Orthorhombic MgGe6 from first principles

MgGe6 was modelled from NaSi6 (Cmcm) by replacing Si by Ge, then replacing Na by Mg.

The geometry is from r2SCAN (our DFT code, 500 eV cutoff) under symmetry constraints. Values from the hybrid HSE06 (our DFT code), PBEsol (our DFT code) and the machine-learned potential PET-OMat-S follow a separate relaxation.

Computing times, on virtual CPUs of a shared AMD EPYC server
Method | k-points | One run
r2SCAN (our DFT code) | 9×9×3 | 87 s on 2 CPUs
r2SCAN (VASP) | 9×9×3 | not given
PBEsol (our DFT code) | 9×9×3 | 1.9 min on 1 CPU
r2SCAN (our DFT code, second run) | 9×9×3 | 48 s on 2 CPUs
HSE06 (our DFT code) | 9×9×3 | 58 s on 16 CPUs
PET-OMat-S | n/a | under 1 s on 1 CPU
One run is the wall time to compute the 14-atom cell from scratch, at fixed geometry with those k-points, plus any analysis of its bands, orbitals and charges, which differs between methods.

HSE06 tends to make a metal's bands too wide and its moments too large, so a GGA is often nearer to measurement. The density of states is a broadened average over interpolated bands, and can be 20% or more from the value at the Fermi level itself.

The crystal is orthorhombic (Cmcm). Its primitive cell in fractional coordinates:
a, b, c = 6.273, 6.273, 12.898 Å; α, β, γ = 90°, 90°, 142.98°
Mg 0.8212 0.1788 0.25
Mg 0.1788 0.8212 0.75
Ge 0.9299 0.0701 0.6559
Ge 0.0701 0.9299 0.3441
Ge 0.0701 0.9299 0.1559
Ge 0.9299 0.0701 0.8441
Ge 0.7414 0.2586 0.5615
Ge 0.2586 0.7414 0.4385
Ge 0.2586 0.7414 0.0615
Ge 0.7414 0.2586 0.9385
Ge 0.531 0.469 0.5925
Ge 0.469 0.531 0.4075
Ge 0.469 0.531 0.0925
Ge 0.531 0.469 0.9075

Property | r2SCAN | HSE06 | PBEsol | PET-OMat-S
Formation energy (eV/atom) | 0.189 | 0.174 | 0.106 | 0.128
Volume per atom (Å³) | 21.83 | 22.01 | 21.66 | 23.01
Bulk modulus (GPa) | n/a | n/a | n/a | 47
Density of states within 0.4 eV of E_F (states/eV per atom) | 0.29 | 0.23 | 0.32 | n/a

It has no band gap in r2SCAN, and the states at the Fermi level are mainly Ge p and Ge s. It has none in HSE06 either. The tight-binding model GFN1-xTB disagrees on the density of states within 0.4 eV of E_F, giving 0.07 states/eV per atom.

At 0 K, PET-OMat-S finds no imaginary vibration in a supercell of 56 atoms. In r2SCAN it is unstable against its elements.